NbRh3Cd2 (P4/mmm)

This crystal was modelled from VRh3Ga2 (P4/mmm) by replacing V by Nb, then replacing Ga by Cd.

Structure relaxed by r2SCAN in our DFT code. Relaxed separately: the hybrid HSE06 (our DFT code), PBEsol (our DFT code) and MS-PBEl (VASP).

Computing times, on virtual CPUs of a shared AMD EPYC server
Method | k-points | One run
r2SCAN (our DFT code) | 12×12×4 | 47 s on 1 CPU
PBEsol (our DFT code) | 12×12×4 | 33 s on 1 CPU
LAK (VASP) | 12×12×4 | not given
MS-PBEl (VASP) | 12×12×4 | not given
HSE06 (our DFT code) | 11×11×4 | 30 s on 8 CPUs
One run is the wall time to compute the 6-atom cell from scratch, at fixed geometry with those k-points, plus any analysis of its bands, orbitals and charges, which differs between methods.

MS-PBEl is a meta-GGA “made simple”, meant for molecules on metals.

The crystal is tetragonal (P4/mmm). Its primitive cell in extended XYZ format, in Å:
6
Lattice="3.224 0 0 0 3.224 0 0 0 9.3795" pbc="T T T"
Nb 0 0 0
Cd 0 0 3.14
Cd 0 0 6.239
Rh 1.612 1.612 4.69
Rh 1.612 1.612 1.415
Rh 1.612 1.612 7.965

Property | r2SCAN | HSE06 | PBEsol | MS-PBEl
Formation energy (eV/atom) | −0.337 | −0.454 | −0.272 | −0.265
Volume per atom (Å³) | 16.25 | 16.19 | 15.91 | 16.28
Bulk modulus (GPa) | n/a | 167 | 177 | n/a
Shear modulus (GPa) | n/a | 66 | 60 | n/a
Debye temperature from elasticity (K) | n/a | 326 | 313 | n/a
Highest TO phonon at Γ (cm⁻¹) | 217 | 224 | 215 | n/a

It has no band gap in r2SCAN. It has none in HSE06 either. The machine-learned potential SevenNet-0 has no result, as it relaxes the crystal to another structure.

At 0 K, r2SCAN finds no imaginary vibration at the zone centre.